Relaxed structures: Ta3W5C3N5

One point defect at a time was put into Ta3W5C3N5: N vacancy (site 1 of 5); N vacancy (site 2 of 5); N vacancy (site 3 of 5). The perfect cell has 32 atoms. Its lattice was held, and the atoms relaxed.

Ta3W5C3N5 (Pm), relaxed in r2SCAN:
{"group": "Pm", "cell": {"a": 7.567, "b": 3.33, "c": 7.98, "beta": 102.29}, "sites": [["C", "1a", 0.1357, 0, 0.3033], ["C", "1b", 0.2923, 0.5, 0.6139], ["C", "1b", 0.9036, 0.5, 0.5866], ["N", "1a", 0.0363, 0, 0.8923], ["N", "1a", 0.6427, 0, 0.4102], ["N", "1a", 0.6669, 0, 0.8818], ["N", "1b", 0.4059, 0.5, 0.0103], ["N", "1b", 0.812, 0.5, 0.1989], ["Ta", "1a", 0.3975, 0, 0.4776], ["Ta", "1a", 0.891, 0, 0.0968], ["Ta", "1b", 0.1299, 0.5, 0.8003], ["W", "1a", 0.2721, 0, 0.1096], ["W", "1a", 0.7779, 0, 0.6617], ["W", "1b", 0.0621, 0.5, 0.4114], ["W", "1b", 0.5208, 0.5, 0.792], ["W", "1b", 0.5533, 0.5, 0.2534]]}

Ta3W5C3N5 (Pm), relaxed in PBEsol:
{"group": "Pm", "cell": {"a": 7.596, "b": 3.278, "c": 7.955, "beta": 102.6}, "sites": [["C", "1a", 0.1386, 0, 0.2967], ["C", "1b", 0.2902, 0.5, 0.611], ["C", "1b", 0.9032, 0.5, 0.5849], ["N", "1a", 0.0312, 0, 0.8933], ["N", "1a", 0.6422, 0, 0.4135], ["N", "1a", 0.6681, 0, 0.8824], ["N", "1b", 0.412, 0.5, 0.0145], ["N", "1b", 0.8127, 0.5, 0.2061], ["Ta", "1a", 0.3943, 0, 0.4771], ["Ta", "1a", 0.8912, 0, 0.0961], ["Ta", "1b", 0.1285, 0.5, 0.7983], ["W", "1a", 0.2723, 0, 0.102], ["W", "1a", 0.7797, 0, 0.6651], ["W", "1b", 0.0615, 0.5, 0.4093], ["W", "1b", 0.5154, 0.5, 0.794], ["W", "1b", 0.559, 0.5, 0.2558]]}

Ta3W5C3N5 (Pm), relaxed in r2SCAN+SOC:
{"group": "Pm", "cell": {"a": 7.596, "b": 3.307, "c": 7.997, "beta": 102.28}, "sites": [["C", "1a", 0.1355, 0, 0.3021], ["C", "1b", 0.2913, 0.5, 0.6126], ["C", "1b", 0.9058, 0.5, 0.5889], ["N", "1a", 0.0362, 0, 0.894], ["N", "1a", 0.6421, 0, 0.4118], ["N", "1a", 0.6705, 0, 0.882], ["N", "1b", 0.4066, 0.5, 0.009], ["N", "1b", 0.8117, 0.5, 0.2006], ["Ta", "1a", 0.396, 0, 0.4767], ["Ta", "1a", 0.891, 0, 0.0972], ["Ta", "1b", 0.1319, 0.5, 0.8012], ["W", "1a", 0.2723, 0, 0.1087], ["W", "1a", 0.7755, 0, 0.6597], ["W", "1b", 0.0624, 0.5, 0.4131], ["W", "1b", 0.5186, 0.5, 0.7906], ["W", "1b", 0.5525, 0.5, 0.2519]]}

A neutral N vacancy (site 1 of 5) in Ta3W5C3N5 (Pm), 32-atom cell, relaxed in r2SCAN:
31
Lattice="0 -6.6603 0 7.3665 0 1.7298 -0.1286 3.3302 7.9792" pbc="T T T"
Ta 0.752 -3.33 0.772
Ta 0.739 0 0.887
N 4.346 -5.006 1.157
N 4.346 -1.654 1.157
N 1.325 -4.972 1.838
N 1.325 -1.688 1.838
W 5.295 -3.33 2.097
W 5.298 0 2.138
W 3.192 -4.997 2.829
W 3.192 -1.663 2.829
N 2.629 -3.33 3.884
C 6.331 -3.33 3.876
N 2.595 0 3.853
C 6.319 0 3.896
C 0.663 -1.675 4.825
C 0.663 1.675 4.825
W 6.861 -4.988 4.91
Ta 4.408 -3.33 4.903
W 6.861 -1.673 4.91
Ta 4.39 0 4.868
W 1.532 -3.33 5.657
W 1.496 0 5.719
C 5.175 -1.651 6.172
C 5.175 1.651 6.172
W 3.462 -1.678 7.188
W 3.462 1.678 7.188
N 2.342 -3.33 7.598
N 2.41 0 7.631
Ta 6.379 -1.534 7.952
Ta 6.379 1.534 7.952
N 6.936 -3.33 8.762

A neutral N vacancy (site 1 of 5) in Ta3W5C3N5 (Pm), 32-atom cell, relaxed in PBEsol:
31
Lattice="0 -6.5556 0 7.3918 0 1.7505 -0.1008 3.2778 7.9542" pbc="T T T"
Ta 0.777 -3.278 0.825
Ta 0.761 0 0.909
N 4.376 -4.915 1.144
N 4.376 -1.64 1.144
N 1.342 -4.895 1.909
N 1.342 -1.66 1.909
W 5.322 -3.278 2.096
W 5.34 0 2.092
W 3.209 -4.901 2.81
W 3.209 -1.655 2.81
N 2.637 -3.278 3.923
C 6.346 -3.278 3.852
N 2.617 0 3.866
C 6.33 0 3.854
C 0.672 -1.643 4.823
C 0.672 1.643 4.823
W 6.906 -4.915 4.92
Ta 4.446 -3.278 4.904
W 6.906 -1.64 4.92
Ta 4.428 0 4.85
W 1.536 -3.278 5.677
W 1.533 0 5.683
C 5.216 -1.615 6.145
C 5.216 1.615 6.145
W 3.515 -1.648 7.181
W 3.515 1.648 7.181
N 2.358 -3.278 7.599
N 2.388 0 7.598
Ta 6.383 -1.523 7.94
Ta 6.383 1.523 7.94
N 7.015 -3.278 8.786

A neutral N vacancy (site 2 of 5) in Ta3W5C3N5 (Pm), 32-atom cell, relaxed in r2SCAN:
31
Lattice="0 -6.6603 0 7.3665 0 1.7298 -0.1286 3.3302 7.9792" pbc="T T T"
Ta 0.729 -3.355 0.925
Ta 0.729 0.025 0.925
N 3.938 -1.665 1.419
N 1.285 -1.665 1.828
N 1.358 -4.995 1.899
W 5.182 -3.256 1.901
W 5.182 -0.074 1.901
W 3.338 -4.995 2.607
W 2.939 -1.665 3.099
C 6.266 -3.33 3.766
C 6.266 0 3.766
N 2.659 -3.483 3.956
N 2.659 0.153 3.956
C 0.808 -1.665 4.735
W 6.858 -4.995 4.836
C 0.675 1.665 4.758
Ta 4.486 -3.291 4.897
W 6.892 -1.665 4.86
Ta 4.486 -0.039 4.897
W 1.561 -3.374 5.673
W 1.561 0.044 5.673
C 5.112 1.665 6.084
C 5.16 -1.665 6.2
W 3.552 1.665 7.383
N 2.372 -3.332 7.613
W 3.627 -1.665 7.563
N 2.372 0.002 7.613
Ta 6.487 -1.665 7.84
Ta 6.409 1.665 7.797
N 7.005 -3.348 8.803
N 7.005 0.017 8.803

A neutral N vacancy (site 2 of 5) in Ta3W5C3N5 (Pm), 32-atom cell, relaxed in PBEsol:
31
Lattice="0 -6.5556 0 7.3918 0 1.7505 -0.1008 3.2778 7.9542" pbc="T T T"
Ta 0.732 -3.308 0.91
Ta 0.732 0.03 0.91
N 3.939 -1.639 1.448
N 1.304 -1.639 1.837
N 1.372 -4.917 1.948
W 5.203 -3.21 1.884
W 5.203 -0.068 1.884
W 3.313 -4.917 2.629
W 2.907 -1.639 3.121
C 6.266 -3.287 3.736
C 6.266 0.009 3.736
N 2.68 -3.458 3.987
N 2.68 0.18 3.987
C 0.848 -1.639 4.683
C 0.71 1.639 4.742
W 6.912 -4.917 4.839
W 6.929 -1.639 4.842
Ta 4.519 -3.255 4.908
Ta 4.519 -0.023 4.908
W 1.579 -3.318 5.697
W 1.579 0.04 5.697
C 5.176 1.639 6.093
C 5.201 -1.639 6.166
W 3.62 1.639 7.393
W 3.678 -1.639 7.541
N 2.4 -3.279 7.616
N 2.4 0.001 7.616
Ta 6.543 -1.639 7.781
Ta 6.475 1.639 7.786
N 7.052 -3.273 8.808
N 7.052 -0.005 8.808

A neutral N vacancy (site 3 of 5) in Ta3W5C3N5 (Pm), 32-atom cell, relaxed in r2SCAN:
31
Lattice="0 -6.6603 0 7.3665 0 1.7298 -0.1286 3.3302 7.9792" pbc="T T T"
Ta 0.833 0 0.93
Ta 0.809 -3.33 0.967
N 4.433 -5.021 1.09
N 4.433 -1.639 1.09
N 1.336 -5.002 1.926
N 1.336 -1.658 1.926
W 5.362 -3.33 2.107
W 5.355 0 2.123
W 3.26 -4.968 2.742
W 3.26 -1.692 2.742
N 2.582 -3.33 3.909
C 6.349 -3.33 3.89
N 2.567 0 3.894
C 6.336 0 3.904
Ta 4.386 0 4.834
W 6.838 -5 4.918
Ta 4.387 -3.33 4.872
C 0.596 -1.689 4.866
W 6.838 -1.661 4.918
C 0.596 1.689 4.866
W 1.562 -3.33 5.631
W 1.576 0 5.667
C 5.096 -1.622 6.145
C 5.096 1.622 6.145
W 3.401 -1.543 7.16
W 3.401 1.543 7.16
N 2.362 -3.33 7.608
Ta 6.279 -1.647 7.924
Ta 6.279 1.647 7.924
N 6.979 -3.33 8.791
N 7.065 0 8.815

A neutral N vacancy (site 3 of 5) in Ta3W5C3N5 (Pm), 32-atom cell, relaxed in PBEsol:
31
Lattice="0 -6.5556 0 7.3918 0 1.7505 -0.1008 3.2778 7.9542" pbc="T T T"
Ta 0.852 0 0.944
Ta 0.809 -3.278 0.995
N 4.462 -4.957 1.107
N 4.462 -1.599 1.107
N 1.313 -4.924 2.015
W 5.4 -3.278 2.042
N 1.313 -1.631 2.015
W 5.404 0 2.08
W 3.233 -4.885 2.707
W 3.233 -1.67 2.707
C 6.34 -3.278 3.845
N 2.606 -3.278 3.92
N 2.587 0 3.886
C 6.346 0 3.868
C 0.62 -1.662 4.832
Ta 4.418 0 4.814
C 0.62 1.662 4.832
W 6.866 -4.92 4.915
Ta 4.421 -3.278 4.872
W 6.866 -1.635 4.915
W 1.561 0 5.644
W 1.572 -3.278 5.672
C 5.119 -1.587 6.138
C 5.119 1.587 6.138
W 3.447 -1.499 7.19
W 3.447 1.499 7.19
N 2.43 -3.278 7.623
Ta 6.328 -1.621 7.909
Ta 6.328 1.621 7.909
N 7.096 -3.278 8.809
N 7.178 0 8.833

A neutral N vacancy (site 3 of 5) in Ta3W5C3N5 (Pm), 32-atom cell, relaxed in r2SCAN+SOC:
31
Lattice="0 -6.6132 0 7.3952 0 1.7344 -0.1281 3.3066 7.9959" pbc="T T T"
Ta 0.835 0 0.934
Ta 0.801 -3.307 0.983
N 4.444 -4.981 1.084
N 4.444 -1.632 1.084
N 1.34 -4.969 1.947
N 1.34 -1.644 1.947
W 5.388 -3.307 2.105
W 5.374 0 2.119
W 3.271 -4.932 2.74
W 3.271 -1.681 2.74
N 2.597 -3.307 3.926
C 6.37 -3.307 3.895
N 2.583 0 3.904
C 6.359 0 3.903
Ta 4.411 0 4.838
W 6.864 -4.966 4.934
Ta 4.41 -3.307 4.877
C 0.589 -1.678 4.88
W 6.864 -1.647 4.934
C 0.589 1.678 4.88
W 1.579 -3.307 5.645
W 1.588 0 5.663
C 5.12 -1.611 6.159
C 5.12 1.611 6.159
W 3.42 -1.527 7.17
W 3.42 1.527 7.17
N 2.368 -3.307 7.623
Ta 6.3 -1.633 7.944
Ta 6.3 1.633 7.944
N 7.011 -3.307 8.821
N 7.104 0 8.845
